Relaxed structures: SrCrF6

Films of SrCrF6 with (11-20) faces were cut to different thicknesses. Each has the bulk's composition, and bare surfaces. The in-plane lattice was held at the bulk's, and all atoms relaxed.

The (11-20) surface of SrCrF6 (R-3m), 3.6 Å film, spin-polarized, relaxed in r2SCAN (VASP):
8
Lattice="4.6923 0.0108 0 -1.3797 5.9768 0 0 0 15.5219" pbc="T T F"
F 3.358 0.852 6.511
F -0.045 5.136 6.511
Cr 2.346 0.005 7.761
F 1.299 1.583 7.761
Sr -0.69 2.988 7.761
F 2.014 4.405 7.761
F 3.358 0.852 9.011
F -0.045 5.136 9.011

The (11-20) surface of SrCrF6 (R-3m), 3.6 Å film, spin-polarized, relaxed in PBEsol (Quantum ESPRESSO):
8
Lattice="4.6866 0.0002 0 -1.3914 5.9559 0 0 0 15.5219" pbc="T T F"
F 3.313 0.899 6.514
F -0.018 5.057 6.514
Cr 2.343 0 7.761
F 1.226 1.507 7.761
Sr -0.696 2.978 7.761
F 2.069 4.45 7.761
F 3.313 0.899 9.008
F -0.018 5.057 9.008

The (11-20) surface of SrCrF6 (R-3m), 7.1 Å film, spin-polarized, relaxed in r2SCAN (VASP):
16
Lattice="4.6923 0.0108 0 -1.3797 5.9768 0 0 0 19.0734" pbc="T T F"
F 3.475 0.791 6.442
F -0.163 5.196 6.442
Cr 2.346 0.005 7.563
F 1.415 1.632 7.582
F 1.897 4.355 7.582
Sr -0.69 2.988 8.004
F 3.409 0.687 8.944
F -0.097 5.301 8.944
F 0.593 2.313 10.13
F 2.719 3.675 10.13
Sr 0 0 11.07
F 2.587 1.367 11.491
Cr 1.656 2.994 11.51
F 0.726 4.621 11.491
F 0.527 2.208 12.632
F 2.785 3.779 12.632

The (11-20) surface of SrCrF6 (R-3m), 7.1 Å film, spin-polarized, relaxed in PBEsol (Quantum ESPRESSO):
16
Lattice="4.6866 0.0002 0 -1.3914 5.9559 0 0 0 19.0734" pbc="T T F"
F 3.438 0.827 6.447
F -0.143 5.129 6.447
Cr 2.343 0 7.573
F 1.381 1.584 7.604
F 1.914 4.372 7.604
Sr -0.696 2.978 8.032
F 3.413 0.694 8.944
F -0.118 5.262 8.944
F 0.578 2.284 10.129
F 2.718 3.672 10.129
Sr 0 0 11.041
F 2.61 1.394 11.469
Cr 1.648 2.978 11.5
F 0.686 4.562 11.469
F 0.553 2.151 12.627
F 2.742 3.805 12.627

The (11-20) surface of SrCrF6 (R-3m), 10.7 Å film, spin-polarized, relaxed in r2SCAN (VASP):
24
Lattice="4.6923 0.0108 0 -1.3797 5.9768 0 0 0 22.6248" pbc="T T F"
F 3.479 0.776 6.437
F -0.166 5.212 6.437
Cr 2.346 0.005 7.579
F 1.443 1.647 7.571
F 1.869 4.34 7.571
Sr -0.69 2.988 7.897
F 3.419 0.667 8.939
F -0.106 5.32 8.939
F 0.498 2.317 10.051
F 2.815 3.67 10.051
Sr 0 0 11.312
F 2.463 1.366 11.312
Cr 1.656 2.994 11.312
F 0.85 4.622 11.312
F 0.498 2.317 12.574
F 2.815 3.67 12.574
F 3.419 0.667 13.685
F -0.106 5.32 13.685
Sr -0.69 2.988 14.728
Cr 2.346 0.005 15.046
F 1.443 1.647 15.054
F 1.869 4.34 15.054
F 3.479 0.776 16.188
F -0.166 5.212 16.188

The (11-20) surface of SrCrF6 (R-3m), 10.7 Å film, spin-polarized, relaxed in PBEsol (Quantum ESPRESSO):
24
Lattice="4.6866 0.0002 0 -1.3914 5.9559 0 0 0 22.6248" pbc="T T F"
F 3.44 0.8 6.411
F -0.144 5.157 6.411
Cr 2.343 0 7.56
F 1.406 1.598 7.566
F 1.889 4.358 7.566
Sr -0.696 2.978 7.947
F 3.417 0.674 8.9
F -0.121 5.282 8.9
F 0.496 2.293 10.048
F 2.8 3.663 10.048
Sr 0 0 11.312
F 2.475 1.349 11.312
Cr 1.648 2.978 11.312
F 0.82 4.607 11.312
F 0.496 2.293 12.577
F 2.8 3.663 12.577
F 3.417 0.674 13.725
F -0.121 5.282 13.725
Sr -0.696 2.978 14.678
Cr 2.343 0 15.065
F 1.406 1.598 15.059
F 1.889 4.358 15.059
F 3.44 0.8 16.214
F -0.144 5.157 16.214
